Relaxed structures: GaAl3N4

In GaAl3N4, every Ga atom was replaced by Sc or In. Each began in the structure of GaAl3N4, and the atoms and the lattice relaxed within its symmetry.

ScAl3N4 (P3m1), relaxed in PBEsol (VASP):
{"group": "P3m1", "cell": {"a": 3.199, "c": 10.249}, "sites": [["Al", "1a", 0, 0, 0.7499], ["Al", "1c", "2/3", "1/3", 0.5114], ["Al", "1c", "2/3", "1/3", 0.9886], ["N", "1a", 0, 0, 0.4568], ["N", "1a", 0, 0, 0.9359], ["N", "1c", "2/3", "1/3", 0.1728], ["N", "1c", "2/3", "1/3", 0.6973], ["Sc", "1a", 0, 0, 0.2474]]}

InAl3N4 (P3m1), relaxed in PBEsol (VASP):
{"group": "P3m1", "cell": {"a": 3.207, "c": 10.461}, "sites": [["Al", "1a", 0, 0, 0.751], ["Al", "1c", "2/3", "1/3", 0.5153], ["Al", "1c", "2/3", "1/3", 0.9861], ["In", "1a", 0, 0, 0.2529], ["N", "1a", 0, 0, 0.4618], ["N", "1a", 0, 0, 0.9316], ["N", "1c", "2/3", "1/3", 0.1651], ["N", "1c", "2/3", "1/3", 0.6962]]}

InAl3N4 (P3m1), relaxed in LDA (Quantum ESPRESSO):
{"group": "P3m1", "cell": {"a": 3.181, "c": 10.384}, "sites": [["Al", "1a", 0, 0, 0.751], ["Al", "1c", "2/3", "1/3", 0.5149], ["Al", "1c", "2/3", "1/3", 0.9865], ["In", "1a", 0, 0, 0.253], ["N", "1a", 0, 0, 0.4611], ["N", "1a", 0, 0, 0.9318], ["N", "1c", "2/3", "1/3", 0.1657], ["N", "1c", "2/3", "1/3", 0.6959]]}

InAl3N4 (P3m1), relaxed in PBE (CP2K):
{"group": "P3m1", "cell": {"a": 3.233, "c": 10.57}, "sites": [["Al", "1a", 0, 0, 0.7511], ["Al", "1c", "2/3", "1/3", 0.5165], ["Al", "1c", "2/3", "1/3", 0.9853], ["In", "1a", 0, 0, 0.2531], ["N", "1a", 0, 0, 0.4632], ["N", "1a", 0, 0, 0.9308], ["N", "1c", "2/3", "1/3", 0.1636], ["N", "1c", "2/3", "1/3", 0.6964]]}

ScAl3N4 (P3m1), held on the lattice of GaAl3N4, relaxed in PBEsol (VASP):
{"group": "P3m1", "cell": {"a": 3.13, "c": 10.081}, "sites": [["Al", "1a", 0, 0, 0.7497], ["Al", "1c", "2/3", "1/3", 0.5116], ["Al", "1c", "2/3", "1/3", 0.988], ["N", "1a", 0, 0, 0.4572], ["N", "1a", 0, 0, 0.9355], ["N", "1c", "2/3", "1/3", 0.172], ["N", "1c", "2/3", "1/3", 0.6972], ["Sc", "1a", 0, 0, 0.2487]]}

ScAl3N4 (P3m1), held on the lattice of GaAl3N4, relaxed in LDA (Quantum ESPRESSO):
{"group": "P3m1", "cell": {"a": 3.107, "c": 10.014}, "sites": [["Al", "1a", 0, 0, 0.7497], ["Al", "1c", "2/3", "1/3", 0.5111], ["Al", "1c", "2/3", "1/3", 0.9885], ["N", "1a", 0, 0, 0.4567], ["N", "1a", 0, 0, 0.9357], ["N", "1c", "2/3", "1/3", 0.1725], ["N", "1c", "2/3", "1/3", 0.6969], ["Sc", "1a", 0, 0, 0.2488]]}

ScAl3N4 (P3m1), held on the lattice of GaAl3N4, relaxed in r2SCAN (VASP):
{"group": "P3m1", "cell": {"a": 3.125, "c": 10.075}, "sites": [["Al", "1a", 0, 0, 0.75], ["Al", "1c", "2/3", "1/3", 0.5126], ["Al", "1c", "2/3", "1/3", 0.9873], ["N", "1a", 0, 0, 0.4584], ["N", "1a", 0, 0, 0.9351], ["N", "1c", "2/3", "1/3", 0.1705], ["N", "1c", "2/3", "1/3", 0.6976], ["Sc", "1a", 0, 0, 0.2486]]}
